Relaxed structures: HfTa3C2

In HfTa3C2, one Hf atom in 6 was replaced by Sc, Ti or Y. All runs used one cell of 36 atoms, in which the atoms and the lattice relaxed.

HfTa3C2 (P-3m1), relaxed in PBEsol:
{"group": "P-3m1", "cell": {"a": 6.254, "c": 5.001}, "sites": [["C", "1a", 0, 0, 0], ["C", "3e", 0, 0.5, 0], ["Hf", "2d", "1/3", "2/3", 0.7291], ["Ta", "6i", 0.1663, 0.3326, 0.2442]]}

HfTa3C2 (P-3m1), relaxed in HSE06:
{"group": "P-3m1", "cell": {"a": 6.287, "c": 5.029}, "sites": [["C", "1a", 0, 0, 0], ["C", "3e", 0, 0.5, 0], ["Hf", "2d", "1/3", "2/3", 0.2732], ["Ta", "6i", 0.1665, 0.3329, 0.7579]]}

Sc substituting for Hf in HfTa3C2 (P-3m1), 1 in 6, relaxed in r2SCAN:
{"group": "R3", "cell": {"a": 10.901, "c": 15.082}, "sites": [["C", "9b", 0.0002, 0.8319, 0.3338], ["C", "9b", 0.0005, 0.3336, 0.9999], ["C", "9b", 0.1666, 0.6668, 0.6665], ["C", "9b", 0.1666, 0.1666, 0.6666], ["Hf", "3a", 0, 0, 0.576], ["Hf", "3a", 0, 0, 0.9091], ["Hf", "9b", 0.0001, 0.666, 0.4245], ["Sc", "3a", 0, 0, 0.2426], ["Ta", "9b", 0, 0.1654, 0.4137], ["Ta", "9b", 0.0003, 0.168, 0.0811], ["Ta", "9b", 0.001, 0.5007, 0.919], ["Ta", "9b", 0.1661, 0.3334, 0.5853], ["Ta", "9b", 0.1666, 0.4995, 0.4147], ["Ta", "9b", 0.1669, 0.8327, 0.919]]}

Sc substituting for Hf in HfTa3C2 (P-3m1), 1 in 6, relaxed in PBEsol:
{"group": "R3", "cell": {"a": 10.831, "c": 15.004}, "sites": [["C", "9b", 0.0002, 0.8322, 0.0003], ["C", "9b", 0.0005, 0.3337, 0.6666], ["C", "9b", 0.1666, 0.6667, 0.3332], ["C", "9b", 0.1667, 0.1666, 0.3333], ["Hf", "3a", 0, 0, 0.2431], ["Hf", "3a", 0, 0, 0.5762], ["Hf", "9b", 0.0001, 0.6661, 0.0908], ["Sc", "3a", 0, 0, 0.9097], ["Ta", "9b", 0.0003, 0.168, 0.7479], ["Ta", "9b", 0.0009, 0.5005, 0.5856], ["Ta", "9b", 0.1655, 0, 0.0806], ["Ta", "9b", 0.166, 0.3334, 0.2519], ["Ta", "9b", 0.1664, 0.4994, 0.0814], ["Ta", "9b", 0.1668, 0.8327, 0.5856]]}

Sc substituting for Hf in HfTa3C2 (P-3m1), 1 in 6, relaxed in HSE06:
{"group": "R3", "cell": {"a": 10.891, "c": 15.091}, "sites": [["C", "9b", 0, 0.8333, 0.3332], ["C", "9b", 0.0001, 0.8321, 0.0004], ["C", "9b", 0.0004, 0.3335, 0.6666], ["C", "9b", 0.1665, 0.6668, 0.3332], ["Hf", "3a", 0, 0, 0.2422], ["Hf", "3a", 0, 0, 0.5754], ["Hf", "9b", 0, 0.6662, 0.0915], ["Sc", "3a", 0, 0, 0.9091], ["Ta", "9b", 0.0001, 0.1655, 0.0797], ["Ta", "9b", 0.0004, 0.1678, 0.7471], ["Ta", "9b", 0.001, 0.5007, 0.5863], ["Ta", "9b", 0.1662, 0.3334, 0.2528], ["Ta", "9b", 0.1669, 0.4996, 0.0806], ["Ta", "9b", 0.1669, 0.8327, 0.5863]]}

Ti substituting for Hf in HfTa3C2 (P-3m1), 1 in 6, relaxed in r2SCAN:
{"group": "R3", "cell": {"a": 10.873, "c": 15.025}, "sites": [["C", "9b", 0.0002, 0.8362, 0.3315], ["C", "9b", 0.0002, 0.3327, 0.0003], ["C", "9b", 0.0003, 0.8332, 0.0006], ["C", "9b", 0.1667, 0.6672, 0.3329], ["Hf", "3a", 0, 0, 0.5756], ["Hf", "3a", 0, 0, 0.91], ["Hf", "9b", 0.0008, 0.6658, 0.0901], ["Ta", "9b", 0.0004, 0.1673, 0.748], ["Ta", "9b", 0.0019, 0.5003, 0.9179], ["Ta", "9b", 0.1658, 0.0001, 0.0833], ["Ta", "9b", 0.1665, 0.3338, 0.5854], ["Ta", "9b", 0.1669, 0.4998, 0.0809], ["Ta", "9b", 0.1674, 0.3347, 0.9182], ["Ti", "3a", 0, 0, 0.2472]]}

Ti substituting for Hf in HfTa3C2 (P-3m1), 1 in 6, relaxed in PBEsol:
{"group": "R3", "cell": {"a": 10.806, "c": 14.947}, "sites": [["C", "9b", 0.0002, 0.3326, 0.0003], ["C", "9b", 0.0002, 0.8364, 0.3316], ["C", "9b", 0.0004, 0.8333, 0.0006], ["C", "9b", 0.1668, 0.6673, 0.3328], ["Hf", "3a", 0, 0, 0.576], ["Hf", "3a", 0, 0, 0.9104], ["Hf", "9b", 0.0009, 0.6686, 0.4229], ["Ta", "9b", 0.0006, 0.1674, 0.7481], ["Ta", "9b", 0.002, 0.5002, 0.9178], ["Ta", "9b", 0.1659, 0.0002, 0.0834], ["Ta", "9b", 0.1665, 0.3338, 0.5852], ["Ta", "9b", 0.1667, 0.4996, 0.081], ["Ta", "9b", 0.1674, 0.3348, 0.9182], ["Ti", "3a", 0, 0, 0.2482]]}

Ti substituting for Hf in HfTa3C2 (P-3m1), 1 in 6, relaxed in HSE06:
{"group": "R3", "cell": {"a": 10.858, "c": 15.031}, "sites": [["C", "9b", 0.0001, 0.8367, 0.9979], ["C", "9b", 0.0002, 0.3327, 0.667], ["C", "9b", 0.0003, 0.8332, 0.6673], ["C", "9b", "1/6", 0.6671, 0.9996], ["Hf", "3a", 0, 0, 0.2419], ["Hf", "3a", 0, 0, 0.5763], ["Hf", "9b", 0.0008, 0.6685, 0.0904], ["Ta", "9b", 0.0004, 0.1672, 0.4141], ["Ta", "9b", 0.0019, 0.5003, 0.585], ["Ta", "9b", 0.1657, 0.0001, 0.7495], ["Ta", "9b", 0.1667, 0.3338, 0.2527], ["Ta", "9b", 0.1668, 0.4997, 0.747], ["Ta", "9b", 0.1673, 0.3346, 0.5854], ["Ti", "3a", 0, 0, 0.9138]]}

Y substituting for Hf in HfTa3C2 (P-3m1), 1 in 6, relaxed in r2SCAN:
{"group": "R3", "cell": {"a": 10.936, "c": 15.154}, "sites": [["C", "9b", 0, 0.8289, 0.0025], ["C", "9b", 0.0003, 0.3344, 0.6662], ["C", "9b", 0.0005, 0.834, 0.3339], ["C", "9b", 0.1665, 0.1661, 0.6657], ["Hf", "3a", 0, 0, 0.2431], ["Hf", "3a", 0, 0, 0.575], ["Hf", "9b", 0.003, 0.6683, 0.4254], ["Ta", "9b", 0.0001, 0.1701, 0.7448], ["Ta", "9b", 0.0005, 0.1658, 0.0808], ["Ta", "9b", 0.0007, 0.4998, 0.9186], ["Ta", "9b", 0.0011, 0.501, 0.253], ["Ta", "9b", 0.1665, 0.8314, 0.9204], ["Ta", "9b", 0.167, 0.4995, 0.0814], ["Y", "3a", 0, 0, 0.904]]}

Y substituting for Hf in HfTa3C2 (P-3m1), 1 in 6, relaxed in PBEsol:
{"group": "R3", "cell": {"a": 10.865, "c": 15.074}, "sites": [["C", "9b", 0.0004, 0.3346, 0.6661], ["C", "9b", 0.0006, 0.834, 0.334], ["C", "9b", 0.1626, 0.6667, 0.6689], ["C", "9b", 0.1665, 0.166, 0.6658], ["Hf", "3a", 0, 0, 0.2436], ["Hf", "3a", 0, 0, 0.5755], ["Hf", "9b", 0.003, 0.6684, 0.4249], ["Ta", "9b", 0.0002, 0.1703, 0.745], ["Ta", "9b", 0.0005, 0.1659, 0.0809], ["Ta", "9b", 0.0007, 0.4998, 0.9187], ["Ta", "9b", 0.0012, 0.501, 0.2529], ["Ta", "9b", 0.1667, 0.8315, 0.9202], ["Ta", "9b", 0.1667, 0.4992, 0.0815], ["Y", "3a", 0, 0, 0.9042]]}

Y substituting for Hf in HfTa3C2 (P-3m1), 1 in 6, relaxed in HSE06:
{"group": "R3", "cell": {"a": 10.924, "c": 15.172}, "sites": [["C", "9b", 0, 0.8291, 0.3358], ["C", "9b", 0.0003, 0.3344, 0.9997], ["C", "9b", 0.0005, 0.8339, 0.6671], ["C", "9b", 0.1666, 0.1662, 0.9989], ["Hf", "3a", 0, 0, 0.5758], ["Hf", "3a", 0, 0, 0.9077], ["Hf", "9b", 0.0029, 0.6682, 0.7593], ["Ta", "9b", 0.0002, 0.1693, 0.0772], ["Ta", "9b", 0.0006, 0.1658, 0.4134], ["Ta", "9b", 0.0007, 0.4999, 0.2528], ["Ta", "9b", 0.001, 0.5011, 0.5872], ["Ta", "9b", 0.1662, 0.8312, 0.2545], ["Ta", "9b", 0.167, 0.001, 0.7471], ["Y", "3a", 0, 0, 0.2375]]}
